Relaxed structures: ZnGa2Se4

In ZnGa2Se4, a fraction x of the Ga atoms was replaced by Al. Every composition used one cell of 14 atoms with 4 of these sites, and the atoms and the lattice relaxed.

ZnGa2Se4 (Fd-3m), relaxed in PBEsol (VASP):
{"group": "Fd-3m", "origin": 2, "cell": {"a": 10.654}, "sites": [["Ga", "16c", 0, 0, 0], ["Se", "32e", 0.0082, 0.0082, 0.2418], ["Zn", "8b", 0.125, 0.125, 0.625]]}

ZnGa2Se4 (Fd-3m), relaxed in LDA (GPAW):
{"group": "Fd-3m", "origin": 2, "cell": {"a": 10.546}, "sites": [["Ga", "16c", 0, 0, 0], ["Se", "32e", 0.0077, 0.0077, 0.2423], ["Zn", "8b", 0.125, 0.125, 0.625]]}

ZnGa2Se4 (Fd-3m), relaxed in GAM (VASP):
{"group": "Fd-3m", "origin": 2, "cell": {"a": 11.034}, "sites": [["Ga", "16c", 0, 0, 0], ["Se", "32e", 0.009, 0.009, 0.241], ["Zn", "8b", 0.125, 0.125, 0.625]]}

ZnGa2Se4 (Fd-3m), relaxed in r2SCAN (GPAW):
{"group": "Fd-3m", "origin": 2, "cell": {"a": 10.686}, "sites": [["Ga", "16c", 0, 0, 0], ["Se", "32e", 0.0081, 0.0081, 0.2419], ["Zn", "8b", 0.125, 0.125, 0.625]]}

ZnGa2Se4 (Fd-3m), relaxed in B3PW91 (VASP):
{"group": "Fd-3m", "origin": 2, "cell": {"a": 10.735}, "sites": [["Ga", "16c", 0, 0, 0], ["Se", "32e", 0.0087, 0.0087, 0.2413], ["Zn", "8b", 0.125, 0.125, 0.625]]}

ZnGa2Se4 (Fd-3m), relaxed in vdW-DF (SIESTA):
{"group": "Fd-3m", "origin": 2, "cell": {"a": 11.173}, "sites": [["Ga", "16c", 0, 0, 0], ["Se", "32e", 0.0087, 0.0087, 0.2413], ["Zn", "8b", 0.125, 0.125, 0.625]]}

Zn2AlGa3Se8 (R-3m), relaxed in GAM (VASP):
{"group": "R-3m", "cell": {"a": 7.76, "c": 18.988}, "sites": [["Al", "3a", 0, 0, 0], ["Ga", "9d", 0, 0.5, 0.5], ["Se", "6c", 0, 0, 0.2402], ["Se", "18h", 0.027, 0.5135, 0.751], ["Zn", "6c", 0, 0, 0.3742]]}

Zn2AlGa3Se8 (R-3m), relaxed in r2SCAN (GPAW):
{"group": "R-3m", "cell": {"a": 7.54, "c": 18.466}, "sites": [["Al", "3a", 0, 0, 0], ["Ga", "9d", 0, 0.5, 0.5], ["Se", "6c", 0, 0, 0.2415], ["Se", "18h", 0.0228, 0.5114, 0.7516], ["Zn", "6c", 0, 0, 0.3747]]}

Zn2AlGa3Se8 (R-3m), relaxed in HSE06 (VASP):
{"group": "R-3m", "cell": {"a": 7.55, "c": 18.485}, "sites": [["Al", "3a", 0, 0, 0], ["Ga", "9d", 0, 0.5, 0.5], ["Se", "6c", 0, 0, 0.2407], ["Se", "18h", 0.0249, 0.5125, 0.7517], ["Zn", "6c", 0, 0, 0.3748]]}

ZnAlGaSe4 (Imma), relaxed in LDA (GPAW):
{"group": "Imma", "cell": {"a": 7.415, "b": 7.419, "c": 10.513}, "sites": [["Al", "4c", 0.25, 0.25, 0.25], ["Ga", "4a", 0, 0, 0], ["Se", "8h", 0, 0.0175, 0.2441], ["Se", "8i", 0.2355, 0.25, 0.0103], ["Zn", "4e", 0, 0.25, 0.6242]]}

ZnAlGaSe4 (Imma), relaxed in GAM (VASP):
{"group": "Imma", "cell": {"a": 7.697, "b": 7.716, "c": 10.943}, "sites": [["Al", "4c", 0.25, 0.25, 0.25], ["Ga", "4a", 0, 0, 0], ["Se", "8h", 0, 0.0224, 0.2433], ["Se", "8i", 0.233, 0.25, 0.0133], ["Zn", "4e", 0, 0.25, 0.6236]]}

ZnAlGaSe4 (Imma), relaxed in r2SCAN (GPAW):
{"group": "Imma", "cell": {"a": 7.516, "b": 7.519, "c": 10.652}, "sites": [["Al", "4c", 0.25, 0.25, 0.25], ["Ga", "4a", 0, 0, 0], ["Se", "8h", 0, 0.0182, 0.2434], ["Se", "8i", 0.2345, 0.25, 0.0103], ["Zn", "4e", 0, 0.25, 0.6244]]}

ZnAlGaSe4 (Imma), relaxed in B3PW91 (VASP):
{"group": "Imma", "cell": {"a": 7.536, "b": 7.547, "c": 10.695}, "sites": [["Al", "4c", 0.25, 0.25, 0.25], ["Ga", "4a", 0, 0, 0], ["Se", "8h", 0, 0.0197, 0.243], ["Se", "8i", 0.2335, 0.25, 0.0112], ["Zn", "4e", 0, 0.25, 0.6247]]}

ZnAlGaSe4 (Imma), relaxed in HSE06 (VASP):
{"group": "Imma", "cell": {"a": 7.52, "b": 7.531, "c": 10.669}, "sites": [["Al", "4c", 0.25, 0.25, 0.25], ["Ga", "4a", 0, 0, 0], ["Se", "8h", 0, 0.0199, 0.2428], ["Se", "8i", 0.2332, 0.25, 0.0112], ["Zn", "4e", 0, 0.25, 0.6247]]}

ZnAlGaSe4 (Imma), relaxed in vdW-DF (SIESTA):
{"group": "Imma", "cell": {"a": 7.806, "b": 7.82, "c": 11.093}, "sites": [["Al", "4c", 0.25, 0.25, 0.25], ["Ga", "4a", 0, 0, 0], ["Se", "8h", 0, 0.0213, 0.2436], ["Se", "8i", 0.2337, 0.25, 0.0129], ["Zn", "4e", 0, 0.25, 0.6242]]}

Zn2Al3GaSe8 (R-3m), relaxed in GAM (VASP):
{"group": "R-3m", "cell": {"a": 7.671, "c": 18.839}, "sites": [["Al", "9e", 0, 0.5, 0], ["Ga", "3b", 0, 0, 0.5], ["Se", "6c", 0, 0, 0.2601], ["Se", "18h", 0.0256, 0.5128, 0.2554], ["Zn", "6c", 0, 0, 0.1244]]}

Zn2Al3GaSe8 (R-3m), relaxed in r2SCAN (GPAW):
{"group": "R-3m", "cell": {"a": 7.504, "c": 18.389}, "sites": [["Al", "9d", 0, 0.5, 0.5], ["Ga", "3a", 0, 0, 0], ["Se", "6c", 0, 0, 0.2416], ["Se", "18h", 0.022, 0.511, 0.754], ["Zn", "6c", 0, 0, 0.3753]]}

Zn2Al3GaSe8 (R-3m), relaxed in HSE06 (VASP):
{"group": "R-3m", "cell": {"a": 7.504, "c": 18.41}, "sites": [["Al", "9d", 0, 0.5, 0.5], ["Ga", "3a", 0, 0, 0], ["Se", "6c", 0, 0, 0.2408], ["Se", "18h", 0.0239, 0.5119, 0.7544], ["Zn", "6c", 0, 0, 0.3751]]}

ZnAl2Se4 (Fd-3m), relaxed in PBEsol (VASP):
{"group": "Fd-3m", "origin": 2, "cell": {"a": 10.555}, "sites": [["Al", "16c", 0, 0, 0], ["Se", "32e", 0.0088, 0.0088, 0.2412], ["Zn", "8b", 0.125, 0.125, 0.625]]}

ZnAl2Se4 (Fd-3m), relaxed in GAM (VASP):
{"group": "Fd-3m", "origin": 2, "cell": {"a": 10.803}, "sites": [["Al", "16d", 0, 0, 0.5], ["Se", "32e", 0.0107, 0.0107, 0.7393], ["Zn", "8a", 0.125, 0.125, 0.125]]}

ZnAl2Se4 (Fd-3m), relaxed in r2SCAN (GPAW):
{"group": "Fd-3m", "origin": 2, "cell": {"a": 10.589}, "sites": [["Al", "16c", 0, 0, 0], ["Se", "32e", 0.0088, 0.0088, 0.2412], ["Zn", "8b", 0.125, 0.125, 0.625]]}

ZnAl2Se4 (Fd-3m), relaxed in B3PW91 (VASP):
{"group": "Fd-3m", "origin": 2, "cell": {"a": 10.612}, "sites": [["Al", "16c", 0, 0, 0], ["Se", "32e", 0.0095, 0.0095, 0.2405], ["Zn", "8b", 0.125, 0.125, 0.625]]}

ZnAl2Se4 (Fd-3m), relaxed in HSE06 (VASP):
{"group": "Fd-3m", "origin": 2, "cell": {"a": 10.594}, "sites": [["Al", "16c", 0, 0, 0], ["Se", "32e", 0.0096, 0.0096, 0.2404], ["Zn", "8b", 0.125, 0.125, 0.625]]}

ZnAl2Se4 (Fd-3m), relaxed in vdW-DF (SIESTA):
{"group": "Fd-3m", "origin": 2, "cell": {"a": 10.955}, "sites": [["Al", "16d", 0, 0, 0.5], ["Se", "32e", 0.0101, 0.0101, 0.7399], ["Zn", "8a", 0.125, 0.125, 0.125]]}
